Magnetic moments of Eu3WC7 (Cmcm)

The starting structure is that of Er3WB7 (Cmcm), with Er replaced by Eu, and B replaced by C.

Method
VASP relaxed the atoms and the lattice in PBE+U, with PBE PAW potentials (C, Eu, W_sv), a 520 eV cutoff, Gaussian smearing of 0.1 eV, U = 6 eV on Eu f and 7×7×2 k-points along the computed cell's own vectors. The spins are collinear and spin–orbit coupling is left out, so no moment has an orbital part. An atom's moment is the part within a sphere round it, so the atoms' moments needn't add up to the cell's. In a test, a search of spin orders like the one below ended with antiparallel spins for three in four known antiferromagnets, and with parallel ones for seven in eight ferromagnets.

Computing times, on virtual CPUs of a shared server
Method | k-points | Work | Runs | Total CPU time
PBE+U (VASP) | 7×7×2 | 1 cell of 22 atoms, relaxed | 7 | 100 h
A total includes any relaxation, mostly from another method's geometry, and further runs for band edges, spin states, other properties or references, whose cells and meshes can differ.

A machine-learned potential finds that the relaxed structure, once disturbed, distorts and gains about 44 meV per atom or more. The atoms moved far, or the cell changed much in shape, as it relaxed. So its bonds may not be those of the starting structure. The PBE+U formation energy is against the pure elements, each relaxed by the same method, and has no fitted corrections. In a test on known compounds, such values lay typically 0.05 eV per atom from measured enthalpies, and over 0.18 in one case of ten.

Structure
The crystal is orthorhombic, Cmcm (No. 63), with a = 3.885 Å, b = 13.389 Å, c = 13.047 Å. These and the sites are of the conventional cell, and the computed one has 22 atoms.

Element | Site | Position | Spin moment in PBE+U (μB)
C | 8f | 0, 0.3047, 0.1035 | −0.04
C | 8f | 0, 0.3968, 0.1359 | 0.00
C | 8f | 0, 0.5002, 0.1482 | −0.02
C | 4c | 0, 0.5597, 1/4 | −0.01
Eu | 8f | 0, 0.1276, 0.0251 | 6.74
Eu | 4c | 0, 0.2395, 3/4 | 6.72
W | 4c | 0, 0.0220, 1/4 | 0.24

Results
Property | Method and value
Net spin moment of the 22-atom cell | PBE+U gives 43.25 μB
Formation energy | PBE+U gives 0.378 eV/atom
Volume | PBE+U gives 15.42 Å³ per atom

In PBE+U the state given has parallel spins, and no gap or one of under 0.1 eV. Its spins started with sizes of 7 μB on Eu. The crystal was first relaxed from a start with parallel spins, and one other pattern of signs was then tried at that geometry. The first state is the one given. The other had antiparallel spins that cancel, and lay 14 meV per atom of Eu above it. An order that wasn't tried may lie lower. The relaxation kept the symmetry of the atoms and their starting spins. Any distortions of under 0.02 Å were then averaged out.

As the formation energy is positive, the crystal is unstable against its elements in this method.